LiMnAsO5 (P-1)

The starting structure is Materials Project mp-1105934.

VASP relaxed the atoms and the lattice in PBE+U, with PBE PAW potentials (Li_sv, O, Mn_pv, As), a 520 eV cutoff, Gaussian smearing of 0.05 eV, U = 3.9 eV on Mn d and 5×5×4 k-points along the computed cell's own vectors. r2SCAN was run once at that geometry, with no U, from the same starting spins. The spins are collinear and spin–orbit coupling is left out, so no moment has an orbital part. An atom's moment is the part within a sphere round it, so the atoms' moments needn't add up to the cell's. In a test, such moments on V to Ni lay typically 0.2 to 0.4 μB from measured ordered moments. In a test, a search of spin orders like the one below ended with antiparallel spins for three in four known antiferromagnets, and with parallel ones for seven in eight ferromagnets.

Computing times, on virtual CPUs of a shared server
Method | k-points | Work | Runs | Total CPU time
PBE+U (VASP) | 5×5×4 | 1 cell of 16 atoms, relaxed | 3 | 49 min
r2SCAN (VASP) | 5×5×4 | 1 cell of 16 atoms, fixed geometry | 1 | 49 min
A total includes any relaxation, mostly from another method's geometry, and further runs for band edges, spin states, other properties or references, whose cells and meshes can differ.

The PBE+U formation energy is against the pure elements, each relaxed by the same method but with no U on Mn. It includes the fitted corrections of Wang et al. (2021) that the Materials Project uses: −0.687 eV for each O and −1.668 eV for each Mn. In a test on known compounds, such values lay typically 0.05 eV per atom from measured enthalpies, and over 0.18 in one case of ten. It doesn't show whether the crystal is stable against other compounds.

Property | Method and value
Net spin moment of the 16-atom cell | PBE+U gives 6.00 μB, r2SCAN gives 5.99 μB
Formation energy | PBE+U gives −1.880 eV/atom
Volume | PBE+U gives 10.92 Å³ per atom

In PBE+U the state given has parallel spins, and a gap at the computed k-points. Its spins started with sizes of 5 μB on Mn. The crystal was first relaxed from a start with parallel spins, and one other pattern of signs was then tried at that geometry. The first state is the one given. The other had antiparallel spins that cancel, and lay 15 meV per atom of Mn above it. An order that wasn't tried may lie lower. The relaxation kept the symmetry of the atoms and their starting spins. Any distortions of under 0.02 Å were then averaged out.

The crystal is triclinic (P-1). Its 16-atom cell in fractional coordinates:
a, b, c = 5.24, 5.452, 7.001 Å; α, β, γ = 105.21°, 103.15°, 106.62°
Li 0.6677 0.7771 0.7062
Li 0.3323 0.2229 0.2938
O 0.3838 0.7013 0.0303
O 0.6162 0.2987 0.9697
O 0.6959 0.14 0.3805
O 0.3041 0.86 0.6195
O 0.7069 0.6444 0.4109
O 0.2931 0.3556 0.5891
O 0.9674 0.8491 0.1438
O 0.0326 0.1509 0.8562
O 0.896 0.5543 0.7442
O 0.104 0.4457 0.2558
Mn 0 0.5 0
Mn 0 0.5 0.5
As 0.3105 0.1747 0.76
As 0.6895 0.8253 0.24

Spin moments in μB, in the same order of atoms:
PBE+U: 0.00 0.00 −0.03 −0.03 −0.04 −0.04 −0.04 −0.04 −0.05 −0.05 −0.03 −0.03 3.08 3.15 0.01 0.01
r2SCAN: 0.00 0.00 0.00 0.00 −0.01 −0.01 −0.01 −0.01 −0.02 −0.02 0.09 0.09 2.83 2.88 0.01 0.01